Relaxed structures: Ba2Ag2Se3

In Ba2Ag2Se3, one Ag atom in 8 (site 2 of 2) was replaced by Ni, Cd or Pb. All runs used one cell of 28 atoms, in which the atoms and the lattice relaxed.

Ba2Ag2Se3 (P-1), relaxed in HSE12:
{"group": "P-1", "cell": {"a": 4.424, "b": 8.5, "c": 11.355, "alpha": 93.32, "beta": 101.23, "gamma": 105.08}, "sites": [["Ag", "2i", 0.0788, 0.4931, 0.6648], ["Ag", "2i", 0.2899, 0.2476, 0.3319], ["Ba", "2i", 0.3538, 0.7547, 0.9533], ["Ba", "2i", 0.3965, 0.1325, 0.6605], ["Se", "2i", 0.0728, 0.9869, 0.1587], ["Se", "2i", 0.1388, 0.7535, 0.5242], ["Se", "2i", 0.3441, 0.5057, 0.1823]]}

Ba2Ag2Se3 (P-1), relaxed in HSE06:
{"group": "P-1", "cell": {"a": 4.425, "b": 8.502, "c": 11.361, "alpha": 93.31, "beta": 101.23, "gamma": 105.08}, "sites": [["Ag", "2i", 0.0791, 0.4932, 0.6652], ["Ag", "2i", 0.2899, 0.2475, 0.332], ["Ba", "2i", 0.3535, 0.7546, 0.9528], ["Ba", "2i", 0.3964, 0.1324, 0.6604], ["Se", "2i", 0.073, 0.9872, 0.1587], ["Se", "2i", 0.1385, 0.753, 0.5241], ["Se", "2i", 0.3442, 0.506, 0.1822]]}

Ni substituting for Ag (site 2 of 2) in Ba2Ag2Se3 (P-1), 1 in 8, spin-polarized, relaxed in r2SCAN:
28
Lattice="8.1693 -2.1955 0.0299 0.0039 -8.7674 -0.0032 -1.3073 2.1883 -11.0639" pbc="T T T"
Ba 4.95 -6.58 -10.531
Ba 4.889 -2.2 -10.489
Se -1.012 -6.592 -9.322
Se -0.978 -2.178 -9.309
Se 2.946 -4.548 -8.931
Se 2.955 0.141 -8.95
Ag 5.233 -8.783 -7.38
Ni 3.268 -6.602 -7.446
Ag 5.246 -4.377 -7.386
Ag 3.159 -2.206 -7.372
Ba 0.181 -4.4 -7.286
Ba 0.224 0.018 -7.281
Se 5.3 -6.577 -5.828
Se 5.44 -2.197 -5.768
Se 1.542 -6.563 -5.378
Se 1.407 -2.2 -5.26
Ba 6.673 -8.752 -3.781
Ag 1.641 -4.424 -3.686
Ba 6.623 -4.404 -3.748
Ag 3.672 -2.185 -3.663
Ag 1.627 0.042 -3.702
Ag 3.687 -6.581 -3.614
Se 3.934 -8.777 -1.978
Se 3.916 -4.375 -1.932
Se 7.864 -2.192 -1.767
Se 7.877 -6.581 -1.746
Ba 1.939 -6.593 -0.49
Ba 1.919 -2.177 -0.497

Ni substituting for Ag (site 2 of 2) in Ba2Ag2Se3 (P-1), 1 in 8, spin-polarized, relaxed in PBEsol:
28
Lattice="8.0214 -2.1541 0.0271 0 -8.6163 0.0026 -1.2779 2.1573 -10.8628" pbc="T T T"
Ba 4.871 -6.457 -10.336
Ba 4.801 -2.153 -10.291
Se -1.008 -6.476 -9.155
Se -0.974 -2.136 -9.144
Se 2.878 -4.487 -8.758
Se 2.888 0.184 -8.769
Ni 3.192 -6.463 -7.29
Ag 5.136 -4.302 -7.255
Ag 3.067 -2.157 -7.303
Ag 5.121 -8.626 -7.242
Ba 0.168 -4.324 -7.138
Ba 0.204 0.022 -7.133
Se 5.165 -6.46 -5.724
Se 5.306 -2.157 -5.67
Se 1.575 -6.451 -5.296
Se 1.418 -2.158 -5.168
Ba 6.569 -8.598 -3.729
Ba 6.521 -4.325 -3.696
Ag 1.605 -4.349 -3.624
Ag 3.628 -2.15 -3.568
Ag 1.603 0.048 -3.635
Ag 3.649 -6.461 -3.504
Se 3.884 -8.628 -1.934
Se 3.862 -4.293 -1.896
Se 7.751 -6.464 -1.705
Se 7.738 -2.149 -1.73
Ba 1.905 -6.477 -0.481
Ba 1.884 -2.136 -0.489

Ni substituting for Ag (site 2 of 2) in Ba2Ag2Se3 (P-1), 1 in 8, spin-polarized, relaxed in HSE12:
28
Lattice="8.1901 -2.2005 0.0125 0.0007 -8.7994 0.0002 -1.2853 2.2002 -11.0285" pbc="T T T"
Ba 4.969 -6.599 -10.496
Ba 4.93 -2.201 -10.475
Se -0.985 -6.61 -9.295
Se -0.955 -2.19 -9.286
Se 2.992 -4.514 -8.924
Se 2.997 0.112 -8.93
Ag 5.291 -8.803 -7.362
Ni 3.219 -6.599 -7.376
Ag 5.307 -4.399 -7.37
Ba 0.216 -4.415 -7.275
Ag 3.17 -2.206 -7.327
Ba 0.243 0.017 -7.274
Se 5.392 -6.6 -5.816
Se 5.496 -2.202 -5.772
Se 1.507 -6.592 -5.326
Se 1.401 -2.205 -5.24
Ba 6.687 -8.787 -3.765
Ag 3.725 -6.604 -3.651
Ag 1.615 -4.424 -3.673
Ba 6.654 -4.413 -3.743
Ag 3.719 -2.193 -3.687
Ag 1.606 0.028 -3.682
Se 3.925 -8.804 -1.996
Se 3.913 -4.395 -1.966
Se 7.878 -2.197 -1.761
Se 7.886 -6.603 -1.746
Ba 1.945 -6.611 -0.499
Ba 1.933 -2.188 -0.507

Ni substituting for Ag (site 2 of 2) in Ba2Ag2Se3 (P-1), 1 in 8, spin-polarized, relaxed in HSE06:
28
Lattice="8.1922 -2.2009 0.0117 0.0011 -8.7995 0.0006 -1.2846 2.2008 -11.0347" pbc="T T T"
Ba 4.972 -6.598 -10.496
Ba 4.932 -2.201 -10.475
Se -0.988 -6.611 -9.301
Se -0.956 -2.189 -9.291
Se 2.99 -4.52 -8.926
Se 2.995 0.119 -8.933
Ag 5.294 -8.805 -7.367
Ni 3.231 -6.599 -7.391
Ag 5.31 -4.399 -7.375
Ba 0.215 -4.416 -7.277
Ag 3.172 -2.207 -7.336
Ba 0.243 0.018 -7.276
Se 5.383 -6.6 -5.82
Se 5.494 -2.202 -5.774
Se 1.516 -6.591 -5.334
Se 1.405 -2.205 -5.244
Ba 6.691 -8.786 -3.77
Ag 1.615 -4.426 -3.676
Ba 6.656 -4.413 -3.747
Ag 3.719 -2.193 -3.685
Ag 1.605 0.03 -3.686
Ag 3.726 -6.604 -3.645
Se 3.93 -8.805 -1.995
Se 3.918 -4.394 -1.964
Se 7.883 -2.197 -1.764
Se 7.892 -6.603 -1.748
Ba 1.945 -6.612 -0.504
Ba 1.932 -2.187 -0.513

Cd substituting for Ag (site 2 of 2) in Ba2Ag2Se3 (P-1), 1 in 8, relaxed in r2SCAN:
28
Lattice="8.2258 -2.2102 0.0596 -0.0005 -8.8423 0.0047 -1.3524 2.2164 -11.1903" pbc="T T T"
Ba 4.911 -6.626 -10.635
Ba 4.937 -2.202 -10.65
Se -1.073 -6.623 -9.38
Se -1.111 -2.213 -9.399
Se 2.884 -4.338 -9.187
Se 2.892 -0.06 -9.177
Ag 5.256 -8.849 -7.395
Cd 3.278 -6.628 -7.419
Ba 0.164 -4.391 -7.392
Ag 5.228 -4.414 -7.397
Ag 3.204 -2.2 -7.43
Ba 0.147 -0.023 -7.399
Se 5.462 -2.21 -5.792
Se 5.552 -6.634 -5.703
Se 1.418 -6.636 -5.346
Se 1.401 -2.199 -5.336
Ba 6.69 -8.867 -3.709
Ag 3.692 -6.626 -3.679
Ag 1.628 -4.411 -3.721
Ba 6.704 -4.397 -3.717
Ag 3.675 -2.216 -3.705
Ag 1.649 -0.003 -3.706
Se 3.922 -8.846 -1.999
Se 3.92 -4.414 -2.02
Se 7.933 -6.636 -1.725
Se 7.951 -2.205 -1.7
Ba 1.952 -6.614 -0.521
Ba 1.956 -2.224 -0.524

Cd substituting for Ag (site 2 of 2) in Ba2Ag2Se3 (P-1), 1 in 8, relaxed in PBEsol:
28
Lattice="8.0926 -2.1763 0.0406 -0.0005 -8.7069 0.003 -1.3069 2.1804 -10.9691" pbc="T T T"
Ba 4.871 -6.529 -10.444
Ba 4.887 -2.169 -10.437
Se -1.042 -6.521 -9.212
Se -1.076 -2.182 -9.233
Se 2.856 -4.286 -8.997
Se 2.861 -0.052 -8.99
Ag 5.203 -8.72 -7.267
Cd 3.197 -6.527 -7.311
Ag 5.182 -4.341 -7.27
Ag 3.151 -2.168 -7.306
Ba 0.164 -4.321 -7.239
Ba 0.148 -0.026 -7.242
Se 5.362 -2.178 -5.689
Se 5.429 -6.531 -5.632
Se 1.413 -6.533 -5.235
Se 1.412 -2.169 -5.23
Ba 6.592 -8.729 -3.669
Ba 6.609 -4.332 -3.671
Ag 3.651 -6.525 -3.596
Ag 1.604 -4.343 -3.646
Ag 3.643 -2.181 -3.608
Ag 1.616 -0.005 -3.634
Se 3.879 -8.71 -1.973
Se 3.879 -4.349 -1.982
Se 7.82 -6.536 -1.701
Se 7.835 -2.171 -1.676
Ba 1.923 -6.516 -0.534
Ba 1.922 -2.189 -0.534

Cd substituting for Ag (site 2 of 2) in Ba2Ag2Se3 (P-1), 1 in 8, relaxed in HSE06:
28
Lattice="8.2509 -2.218 0.0294 0 -8.872 0.0032 -1.3164 2.222 -11.1489" pbc="T T T"
Ba 4.97 -6.652 -10.612
Ba 4.986 -2.212 -10.616
Se -1.033 -6.647 -9.357
Se -1.074 -2.221 -9.376
Se 2.943 -4.364 -9.135
Se 2.951 -0.059 -9.129
Ag 5.343 -8.884 -7.394
Cd 3.283 -6.654 -7.395
Ba 0.188 -4.406 -7.376
Ag 5.316 -4.424 -7.394
Ag 3.211 -2.21 -7.386
Ba 0.176 -0.025 -7.383
Se 5.523 -2.218 -5.8
Se 5.59 -6.655 -5.729
Se 1.428 -6.658 -5.331
Se 1.4 -2.208 -5.312
Ba 6.72 -8.893 -3.721
Ag 3.744 -6.648 -3.695
Ag 1.606 -4.427 -3.717
Ba 6.734 -4.415 -3.724
Ag 3.723 -2.223 -3.731
Ag 1.624 -0.003 -3.7
Se 3.932 -8.877 -2.027
Se 3.928 -4.428 -2.045
Se 7.959 -6.659 -1.74
Se 7.973 -2.212 -1.716
Ba 1.97 -6.635 -0.542
Ba 1.971 -2.232 -0.546

Pb substituting for Ag (site 2 of 2) in Ba2Ag2Se3 (P-1), 1 in 8, spin-polarized, relaxed in r2SCAN:
28
Lattice="8.2471 -2.2203 -0.0138 0.009 -8.8482 0.0468 -1.2447 2.2725 -11.3138" pbc="T T T"
Ba 5.108 -2.163 -10.852
Ba 5.119 -6.576 -10.837
Se 2.906 -4.138 -9.505
Se -0.944 -6.612 -9.429
Se -0.976 -2.171 -9.446
Se 3.038 -0.087 -9.376
Pb 3.277 -6.479 -7.784
Ag 3.337 -2.29 -7.55
Ag 5.439 -8.865 -7.508
Ag 5.55 -4.41 -7.458
Ba 0.254 -4.414 -7.416
Ba 0.304 0.054 -7.426
Se 5.516 -2.201 -5.912
Se 5.612 -6.668 -5.775
Se 1.465 -2.19 -5.399
Se 1.306 -6.626 -5.082
Ag 3.722 -6.611 -3.777
Ba 6.751 -4.4 -3.817
Ag 3.706 -2.207 -3.764
Ba 6.685 -8.866 -3.717
Ag 1.613 -4.339 -3.688
Ag 1.636 -0.038 -3.692
Se 3.963 -4.391 -2.093
Se 3.93 -8.844 -1.992
Se 7.944 -2.233 -1.754
Se 7.935 -6.589 -1.749
Ba 1.969 -6.583 -0.611
Ba 1.996 -2.205 -0.519

Pb substituting for Ag (site 2 of 2) in Ba2Ag2Se3 (P-1), 1 in 8, spin-polarized, relaxed in PBEsol:
28
Lattice="8.1054 -2.1873 -0.0193 0.0099 -8.7127 0.0298 -1.2211 2.2173 -11.0904" pbc="T T T"
Ba 5.029 -6.494 -10.626
Ba 5.034 -2.149 -10.64
Se -0.925 -6.513 -9.273
Se 2.861 -4.09 -9.322
Se -0.962 -2.148 -9.284
Se 2.978 -0.127 -9.2
Pb 3.182 -6.414 -7.604
Ag 5.33 -8.723 -7.396
Ag 5.405 -4.352 -7.351
Ag 3.254 -2.238 -7.425
Ba 0.24 -4.342 -7.279
Ba 0.275 0.037 -7.279
Se 5.403 -2.173 -5.809
Se 5.505 -6.571 -5.684
Se 1.469 -2.164 -5.295
Se 1.323 -6.527 -4.999
Ba 6.648 -4.339 -3.768
Ba 6.59 -8.746 -3.676
Ag 3.698 -6.53 -3.674
Ag 3.676 -2.177 -3.673
Ag 1.589 -4.278 -3.614
Ag 1.6 -0.05 -3.618
Se 3.914 -4.337 -2.06
Se 3.882 -8.715 -1.977
Se 7.805 -6.5 -1.727
Se 7.823 -2.213 -1.717
Ba 1.93 -6.494 -0.618
Ba 1.962 -2.189 -0.53

Pb substituting for Ag (site 2 of 2) in Ba2Ag2Se3 (P-1), 1 in 8, spin-polarized, relaxed in HSE12:
28
Lattice="8.2691 -2.2223 -0.0415 0.0059 -8.8669 0.0462 -1.2094 2.2763 -11.2706" pbc="T T T"
Ba 5.179 -6.597 -10.82
Ba 5.155 -2.174 -10.823
Se 2.97 -4.163 -9.455
Se -0.912 -6.631 -9.396
Se -0.942 -2.185 -9.412
Se 3.077 -0.095 -9.356
Pb 3.3 -6.519 -7.773
Ag 5.518 -8.869 -7.49
Ag 3.324 -2.262 -7.499
Ba 0.289 -4.428 -7.395
Ag 5.614 -4.426 -7.45
Ba 0.325 0.051 -7.406
Se 5.569 -2.203 -5.923
Se 5.665 -6.669 -5.783
Se 1.456 -2.193 -5.369
Se 1.303 -6.641 -5.066
Ag 3.753 -6.623 -3.809
Ba 6.772 -4.404 -3.814
Ag 3.753 -2.207 -3.794
Ba 6.717 -8.876 -3.725
Ag 1.593 -4.353 -3.678
Ag 1.611 -0.031 -3.679
Se 3.966 -4.398 -2.116
Se 3.937 -8.861 -2.022
Se 7.958 -6.598 -1.756
Se 7.964 -2.23 -1.761
Ba 1.995 -6.592 -0.618
Ba 2.01 -2.204 -0.535

Pb substituting for Ag (site 2 of 2) in Ba2Ag2Se3 (P-1), 1 in 8, spin-polarized, relaxed in HSE06:
28
Lattice="8.2725 -2.2232 -0.0414 0.0058 -8.8711 0.0478 -1.2095 2.2795 -11.2769" pbc="T T T"
Ba 5.182 -6.6 -10.819
Ba 5.157 -2.175 -10.822
Se 2.966 -4.163 -9.461
Se -0.916 -6.634 -9.399
Se -0.947 -2.185 -9.417
Se 3.076 -0.093 -9.36
Pb 3.302 -6.519 -7.77
Ag 5.52 -8.872 -7.493
Ag 5.615 -4.427 -7.452
Ag 3.328 -2.265 -7.509
Ba 0.285 -4.428 -7.4
Ba 0.323 0.05 -7.411
Se 5.567 -2.203 -5.924
Se 5.665 -6.672 -5.783
Se 1.46 -2.193 -5.373
Se 1.309 -6.643 -5.071
Ag 3.757 -6.626 -3.805
Ba 6.777 -4.404 -3.816
Ag 3.754 -2.207 -3.792
Ba 6.723 -8.879 -3.726
Ag 1.592 -4.354 -3.68
Ag 1.611 -0.03 -3.683
Se 3.971 -4.399 -2.117
Se 3.942 -8.864 -2.023
Se 7.965 -6.6 -1.756
Se 7.971 -2.23 -1.761
Ba 1.997 -6.594 -0.625
Ba 2.013 -2.203 -0.542
